Relaxed structures: ScAlO3

In ScAlO3, one Al atom in 8 was replaced by Ga, Ge or Sn. All runs used one cell of 40 atoms, in which the atoms and the lattice relaxed.

Ga substituting for Al in ScAlO3 (R3c), 1 in 8, relaxed in r2SCAN (VASP):
{"group": "R3", "cell": {"a": 10.18, "c": 13.233}, "sites": [["Al", "3a", 0, 0, 0.149], ["Al", "9b", 0.0003, 0.5005, 0.1491], ["Al", "9b", 0.1666, 0.3334, 0.9822], ["Ga", "3a", 0, 0, 0.6469], ["O", "9b", 0.0308, 0.3566, 0.5796], ["O", "9b", 0.0309, 0.8515, 0.5771], ["O", "9b", 0.0314, 0.6733, 0.0777], ["O", "9b", 0.0322, 0.1733, 0.0783], ["O", "9b", 0.1424, 0.6726, 0.5785], ["O", "9b", 0.1431, 0.4691, 0.079], ["O", "9b", 0.1601, 0.1338, 0.2445], ["O", "9b", 0.1624, 0.0225, 0.7477], ["Sc", "3a", 0, 0, 0.3652], ["Sc", "3a", 0, 0, 0.8654], ["Sc", "9b", 0.0025, 0.5008, 0.8649], ["Sc", "9b", 0.1672, 0.8318, 0.699]]}

Ga substituting for Al in ScAlO3 (R3c), 1 in 8, relaxed in PBEsol (VASP):
{"group": "R3", "cell": {"a": 10.167, "c": 13.228}, "sites": [["Al", "3a", 0, 0, 0.1488], ["Al", "9b", 0.0003, 0.5004, 0.1491], ["Al", "9b", 0.1665, 0.3334, 0.9821], ["Ga", "3a", 0, 0, 0.6466], ["O", "9b", 0.0299, 0.8501, 0.5774], ["O", "9b", 0.03, 0.3551, 0.5797], ["O", "9b", 0.0307, 0.6739, 0.0778], ["O", "9b", 0.0314, 0.1739, 0.0783], ["O", "9b", 0.1437, 0.6732, 0.5786], ["O", "9b", 0.1445, 0.47, 0.0791], ["O", "9b", 0.1596, 0.1346, 0.2445], ["O", "9b", 0.1617, 0.0209, 0.7479], ["Sc", "3a", 0, 0, 0.3648], ["Sc", "3a", 0, 0, 0.865], ["Sc", "9b", 0.0026, 0.5008, 0.8646], ["Sc", "9b", 0.167, 0.8318, 0.6988]]}

Ge substituting for Al in ScAlO3 (R3c), 1 in 8, spin-polarized, relaxed in r2SCAN (VASP):
{"group": "R3", "cell": {"a": 10.217, "c": 13.324}, "sites": [["Al", "3a", 0, 0, 0.1484], ["Al", "9b", 0.0002, 0.5004, 0.1489], ["Al", "9b", 0.1663, 0.3334, 0.9817], ["Ge", "3a", 0, 0, 0.6442], ["O", "9b", 0.0294, 0.354, 0.5814], ["O", "9b", 0.0297, 0.8443, 0.5773], ["O", "9b", 0.0311, 0.6728, 0.0771], ["O", "9b", 0.0332, 0.1732, 0.0783], ["O", "9b", 0.1435, 0.6712, 0.5787], ["O", "9b", 0.1451, 0.4705, 0.0804], ["O", "9b", 0.1604, 0.1326, 0.244], ["O", "9b", 0.1646, 0.0188, 0.7506], ["Sc", "3a", 0, 0, 0.3636], ["Sc", "3a", 0, 0, 0.8644], ["Sc", "9b", 0.0053, 0.5021, 0.8631], ["Sc", "9b", 0.1679, 0.8301, 0.6983]]}

Ge substituting for Al in ScAlO3 (R3c), 1 in 8, spin-polarized, relaxed in PBEsol (VASP):
{"group": "R3", "cell": {"a": 10.204, "c": 13.298}, "sites": [["Al", "3a", 0, 0, 0.1483], ["Al", "9b", 0.0002, 0.5004, 0.1491], ["Al", "9b", 0.1662, 0.3335, 0.9816], ["Ge", "3a", 0, 0, 0.6447], ["O", "9b", 0.0288, 0.8428, 0.5779], ["O", "9b", 0.0289, 0.3528, 0.5812], ["O", "9b", 0.0307, 0.6733, 0.0772], ["O", "9b", 0.0327, 0.1737, 0.078], ["O", "9b", 0.1447, 0.6718, 0.5785], ["O", "9b", 0.1463, 0.4713, 0.0803], ["O", "9b", 0.1599, 0.1331, 0.2439], ["O", "9b", 0.1632, 0.017, 0.7504], ["Sc", "3a", 0, 0, 0.3635], ["Sc", "3a", 0, 0, 0.865], ["Sc", "9b", 0.0055, 0.5022, 0.8631], ["Sc", "9b", 0.1677, 0.8298, 0.6984]]}

Sn substituting for Al in ScAlO3 (R3c), 1 in 8, spin-polarized, relaxed in r2SCAN (VASP):
{"group": "R3", "cell": {"a": 10.31, "c": 13.244}, "sites": [["Al", "3a", 0, 0, 0.1506], ["Al", "9b", 0.0004, 0.4998, 0.6481], ["Al", "9b", 0.1658, 0.8293, 0.4814], ["O", "9b", 0.0306, 0.825, 0.5797], ["O", "9b", 0.0311, 0.3559, 0.5813], ["O", "9b", 0.0322, 0.6761, 0.0771], ["O", "9b", 0.0339, 0.1723, 0.0794], ["O", "9b", 0.143, 0.47, 0.0822], ["O", "9b", 0.1469, 0.6677, 0.5779], ["O", "9b", 0.1605, 0.1312, 0.2451], ["O", "9b", 0.1638, 0.0194, 0.7463], ["Sc", "3a", 0, 0, 0.3685], ["Sc", "3a", 0, 0, 0.8631], ["Sc", "9b", 0.0099, 0.5024, 0.8639], ["Sc", "9b", 0.1696, 0.8267, 0.6997], ["Sn", "3a", 0, 0, 0.6321]]}

Sn substituting for Al in ScAlO3 (R3c), 1 in 8, spin-polarized, relaxed in PBEsol (VASP):
{"group": "R3", "cell": {"a": 10.289, "c": 13.302}, "sites": [["Al", "3a", 0, 0, 0.1497], ["Al", "9b", 0.0003, 0.4998, 0.6479], ["Al", "9b", 0.1659, 0.8298, 0.4814], ["O", "9b", 0.0291, 0.8238, 0.5791], ["O", "9b", 0.0294, 0.3533, 0.582], ["O", "9b", 0.0309, 0.6761, 0.077], ["O", "9b", 0.033, 0.1729, 0.0791], ["O", "9b", 0.1459, 0.4719, 0.0825], ["O", "9b", 0.1482, 0.6686, 0.5786], ["O", "9b", 0.1599, 0.1319, 0.2448], ["O", "9b", 0.1638, 0.0164, 0.7486], ["Sc", "3a", 0, 0, 0.3658], ["Sc", "3a", 0, 0, 0.8634], ["Sc", "9b", 0.0097, 0.5024, 0.8627], ["Sc", "9b", 0.1694, 0.8269, 0.6988], ["Sn", "3a", 0, 0, 0.6339]]}
